Crystal record: TiRh3Cu2Al4 (R3m)

This crystal was derived from TiNi3Cu2Al4 (R3m; itself made from NiAl by substitution) by replacing Ni by Rh.

Structure relaxed by r2SCAN in the program VASP. Relaxed separately: the machine-learned potential SevenNet-0.

Computing times, on virtual CPUs of a shared AMD EPYC server
Method | k-points | One run
r2SCAN (VASP) | 9×9×9 | not given
r2SCAN (GPAW) | 9×9×9 | 28 min on 8 CPUs
SCAN+rVV10 (VASP) | 9×9×9 | not given
SevenNet-0 | n/a | under 1 s on 1 CPU
One run is the wall time to compute the 10-atom cell from scratch, at fixed geometry with those k-points, plus any analysis of its bands, orbitals and charges, which differs between methods.

The density of states is a broadened average over interpolated bands, and can be 20% or more from the value at the Fermi level itself.

Method | Formation energy (eV/atom) | Volume per atom (Å³) | Density of states at E_F (states/eV per atom)
r2SCAN | −0.783 | 13.42 | 0.32
SevenNet-0 | −0.754 | 13.70 | n/a

It has no band gap in r2SCAN, and the states at the Fermi level are mainly Rh d and Ti d.

At 0 K, SevenNet-0 finds almost no stiffness against one strain.

Trigonal, R3m (No. 160, hexagonal axes), with a = 4.225 Å, c = 26.048 Å
Al 3a (0, 0, 0.7003), 3a (0, 0, 0.0995), 3a (0, 0, 0.9006), 3a (0, 0, 0.2999)
Ti 3a (0, 0, 0.5008)
Rh 3a (0, 0, 0.0005), 3a (0, 0, 0.2005), 3a (0, 0, 0.6010)
Cu 3a (0, 0, 0.3980), 3a (0, 0, 0.7990)